Pt8CuAg3Ga4 (Immm)

Pt8CuAg3Ga4 was derived from Pt2CuGa (I4/mmm) by replacing 75% of the Cu by Ag in an ordered pattern.

VASP relaxed the cell in r2SCAN, with PBE PAW potentials (Cu, Ga_d, Ag, Pt), a 500 eV cutoff, Gaussian smearing of 0.1 eV. A copy was also relaxed with the machine-learned potential PET-OMAD-S.

Computing times, on virtual CPUs of a shared AMD EPYC server
Method | k-points | One run
r2SCAN (VASP) | 6×6×6 | 6.4 min on 16 CPUs
PET-OMAD-S | n/a | under 1 s on 1 CPU
One run is the wall time to compute the 16-atom cell from scratch, at fixed geometry with those k-points, plus any analysis of its bands, orbitals and charges, which differs between methods.

The density of states is a broadened average over interpolated bands, and can be 20% or more from the value at the Fermi level itself.

The crystal is orthorhombic (Immm). Its primitive cell in extended XYZ format, in Å:
16
Lattice="4.0713 -4.0713 0 0 0 7.237 -6.1134 -2.0421 -3.6185" pbc="T T T"
Ag -1.951 -6.023 3.619
Ag -2.039 -2.039 3.619
Ag 1.945 -2.126 3.619
Cu -0.003 -4.075 0
Ga -0.024 -0.024 3.619
Ga -2.039 -2.039 0
Ga -4.053 -4.053 3.619
Ga -0.003 -4.075 3.619
Pt -2.013 -4.068 -1.7
Pt 2.007 -4.082 5.537
Pt -4.068 -2.013 1.7
Pt -0.01 -2.064 1.7
Pt -4.068 -2.013 -1.7
Pt -0.01 -2.064 5.537
Pt -2.013 -4.068 1.7
Pt 2.007 -4.082 1.7

Method | Formation energy (eV/atom) | Volume per atom (Å³) | Bulk modulus (GPa) | Density of states within 0.4 eV of E_F (states/eV per atom)
r2SCAN | −0.388 | 15.02 | n/a | 0.25
PET-OMAD-S | −0.381 | 14.73 | 190 | n/a

It has no band gap in r2SCAN.

At 0 K, PET-OMAD-S finds no imaginary vibration in a supercell of 32 atoms.